Computed properties of Cd4SnS5 (R-3m)

Cd4SnS5 was modelled from Pb4SnS5 (Cm; itself made from PbS by substitution) by replacing Pb by Cd.

r2SCAN: meta-GGA DFT (VASP), gave the structure
PBEsol: plane-wave DFT (VASP), relaxed for itself
MACE-MPA-0: machine-learned potential, relaxed for itself

Computing times, on virtual CPUs of a shared Intel Xeon server
Method | k-points | One run
r2SCAN (VASP) | 9×9×9 | 2.6 min on 16 CPUs
PBEsol (VASP) | 9×9×9 | 3.3 min on 2 CPUs
MACE-MPA-0 | n/a | under 1 s on 1 CPU
One run is the wall time to compute the 10-atom cell from scratch, at fixed geometry with those k-points, plus any analysis of its bands, orbitals and charges, which differs between methods.

The formation energy's elemental references include the S8 molecule. The density of states is a broadened average over interpolated bands, and can be 20% or more from the value at the Fermi level itself.

data_Cd4SnS5
_symmetry_space_group_name_H-M 'R-3m'
_symmetry_Int_Tables_number 166
_cell_length_a 3.913
_cell_length_b 3.913
_cell_length_c 47.864
_cell_angle_alpha 90
_cell_angle_beta 90
_cell_angle_gamma 120
loop_
_atom_site_label
_atom_site_fract_x
_atom_site_fract_y
_atom_site_fract_z
S1 0 0 0.3986
S2 0 0 0
S3 0 0 0.2034
Sn1 0 0 0.5
Cd1 0 0 0.0975
Cd2 0 0 0.3008

At 0 K, MACE-MPA-0 finds no imaginary vibration in a supercell of 40 atoms.

Property | r2SCAN | PBEsol | MACE-MPA-0
Band gap (eV) | 0.02 | 0.00 | n/a
Formation energy (eV/atom) | −0.647 | −0.524 | −0.486
Volume per atom (Å³) | 21.15 | 20.47 | 21.63
Bulk modulus (GPa) | n/a | n/a | 68
Density of states at E_F (states/eV per atom) | n/a | 0.10 | n/a